Computed properties of Mo2As2P (Cm)

Mo2As2P was modelled from Mo2P3 (P-6m2) by replacing 66.7% of the P by As in an ordered pattern, then rearranging the As and P atoms into a pattern of space group Cm.

Structure relaxed by r2SCAN in our DFT code. Also run on that structure: the hybrid HSE06 (our DFT code). Relaxed separately: PBEsol (our DFT code).

Computing times, on virtual CPUs of a shared AMD EPYC server
Method | k-points | One run
r2SCAN (our DFT code) | 10×10×10 | 4.8 min on 6 CPUs
r2SCAN (VASP) | 10×10×10 | not given
PBEsol (our DFT code) | 10×10×10 | 3.7 min on 2 CPUs
MVS (VASP) | 10×10×10 | not given
revTPSS (VASP) | 10×10×10 | not given
HSE06 (our DFT code) | 10×10×10 | 9 min on 16 CPUs
HISS (our DFT code) | 10×10×10 | 5 min on 16 CPUs
One run is the wall time to compute the 10-atom cell from scratch, at fixed geometry with those k-points, plus any analysis of its bands, orbitals and charges, which differs between methods.

The formation energy's elemental references include orthorhombic P. HSE06 tends to make a metal's bands too wide and its moments too large, so a GGA is often nearer to measurement. The density of states is a broadened average over interpolated bands, and can be 20% or more from the value at the Fermi level itself. The k-mesh alone can make changes of about 3% in the density of states, so its trend here is hardly resolved.

data_Mo2As2P
_symmetry_space_group_name_H-M 'Cm'
_symmetry_Int_Tables_number 8
_cell_length_a 18.13
_cell_length_b 3.384
_cell_length_c 5.868
_cell_angle_alpha 90
_cell_angle_beta 108.88
_cell_angle_gamma 90
loop_
_atom_site_label
_atom_site_fract_x
_atom_site_fract_y
_atom_site_fract_z
As1 0.0007 0 0.6679
P1 0.4982 0 0.1631
As2 0.178 0 0.8444
As3 0.6867 0 0.3522
As4 0.3168 0 0.9823
P2 0.8236 0 0.4906
Mo1 0.0915 0 0.1033
Mo2 0.5915 0 0.5776
Mo3 0.4056 0 0.4041
Mo4 0.9074 0 0.9086

Formation energy (eV/atom): r2SCAN gives −0.366, PBEsol gives −0.370
Volume per atom (Å³): r2SCAN gives 17.03, PBEsol gives 16.63
Density of states within 0.4 eV of E_F (states/eV per atom): r2SCAN gives 0.26, HSE06 gives 0.21, PBEsol gives 0.28

It has no band gap in r2SCAN, and the states at the Fermi level are mainly Mo d. It has none in HSE06 or HISS either.

At 0 K, the machine-learned potential MACE-MPA-0 finds no imaginary vibration in a supercell of 80 atoms. In r2SCAN another ordering, of space group Amm2, lies 42 meV/atom lower.